Relaxed structures: Cd2Zn3S4Se

One point defect at a time was put into Cd2Zn3S4Se: S vacancy (site 1 of 4); Zn vacancy (site 3 of 3); Zn-on-Cd antisite (next to 3 S and 1 Se). The perfect cell has 30 atoms. Its lattice was held, and the atoms relaxed.

A neutral S vacancy (site 1 of 4) in Cd2Zn3S4Se (Cm), 30-atom cell, relaxed in PBE (Quantum ESPRESSO):
29
Lattice="-5.999 -3.4635 -0.0001 0 -6.927 0 1.9998 1.1546 16.6303" pbc="T T T"
Zn -1.981 -4.021 0.319
Zn -5.517 -3.209 0.315
S -3.895 -6.989 2.412
S -1.945 -3.503 2.562
S 0.053 -0.037 2.557
Zn 0.126 -2.387 3.242
Zn -1.98 -5.831 3.331
Zn -3.947 -2.304 3.312
S 0.024 -2.321 5.609
S -1.984 -5.79 5.675
S -3.986 -2.314 5.653
Zn -4.005 -4.626 6.421
Zn 0.02 -4.602 6.433
Zn -1.987 -1.182 6.431
S -2.067 -8.106 8.777
S -4.061 -4.589 8.763
S -0.024 -4.545 8.778
Cd -2.035 -5.757 9.735
Cd -4.085 -9.229 9.893
Cd -0.05 -2.242 9.909
Se -1.933 -5.814 12.38
Se -4.383 -9.331 12.556
Se -0.109 -1.934 12.568
Cd -4.112 -6.876 13.304
Cd -2.107 -3.395 13.301
Cd -0.325 -6.737 14.46
S -3.973 -6.933 16.004
S -1.984 -3.485 16.003
Zn -1.761 -5.909 16.578

A neutral Zn vacancy (site 3 of 3) in Cd2Zn3S4Se (Cm), 30-atom cell, relaxed in PBE (Quantum ESPRESSO):
29
Lattice="-5.999 -3.4635 -0.0001 0 -6.927 0 1.9998 1.1546 16.6303" pbc="T T T"
Zn -3.982 -6.911 0.252
Zn -1.977 -3.457 0.252
S -3.999 -6.923 2.626
S -1.996 -3.465 2.626
S -0.004 -0.002 2.604
Zn -1.956 -5.798 3.275
Zn -4.043 -2.334 3.259
Zn 0 -2.259 3.275
S -2.005 -5.775 5.684
S -4.005 -2.312 5.67
S -0.005 -2.312 5.684
Zn -4.007 -4.615 6.365
Zn -0.001 -4.626 6.365
Zn -2.006 -1.158 6.365
S -4 -4.607 8.747
S 0.009 -4.624 8.747
S -2.016 -1.164 8.746
Cd -2 -5.775 9.723
Cd -0.003 -2.308 9.723
Cd -4.004 -2.312 9.789
Se -2.007 -5.773 12.39
Se -0.004 -2.315 12.39
Se -4.002 -2.311 12.46
Cd -4.005 -6.904 13.732
Cd -1.983 -3.48 13.732
Cd -0.028 -0.016 13.723
S -3.976 -6.783 16.175
S -1.863 -3.515 16.175
S -0.118 -0.068 16.169

A neutral Zn-on-Cd antisite (next to 3 S and 1 Se) in Cd2Zn3S4Se (Cm), 30-atom cell, relaxed in PBE (Quantum ESPRESSO):
30
Lattice="-5.999 -3.4635 -0.0001 0 -6.927 0 1.9998 1.1546 16.6303" pbc="T T T"
Zn -3.999 -6.924 0.23
Zn -1.997 -3.465 0.23
Zn -0.003 -0.002 0.267
S -4.001 -6.924 2.604
S -1.998 -3.467 2.604
S -0.006 -0.003 2.628
Zn -3.997 -2.308 3.33
Zn -2.005 -5.771 3.36
Zn -0.001 -2.314 3.36
S -2.001 -5.771 5.734
S -3.998 -2.308 5.69
S 0 -2.31 5.734
Zn -3.999 -4.6 6.46
Zn 0.016 -4.627 6.46
Zn -2.014 -1.163 6.46
S 0.098 -4.675 8.826
S -3.999 -4.504 8.826
S -2.097 -1.211 8.827
Zn -3.999 -2.309 9.642
Cd -2 -5.772 9.78
Cd 0 -2.309 9.78
Se -3.998 -2.308 12.179
Se -1.999 -5.771 12.431
Se 0.002 -2.309 12.431
Cd -3.998 -7.004 13.568
Cd -2.065 -3.424 13.568
Cd 0.067 0.039 13.568
S -3.998 -6.942 16.134
S -2.012 -3.455 16.134
S 0.011 0.006 16.133
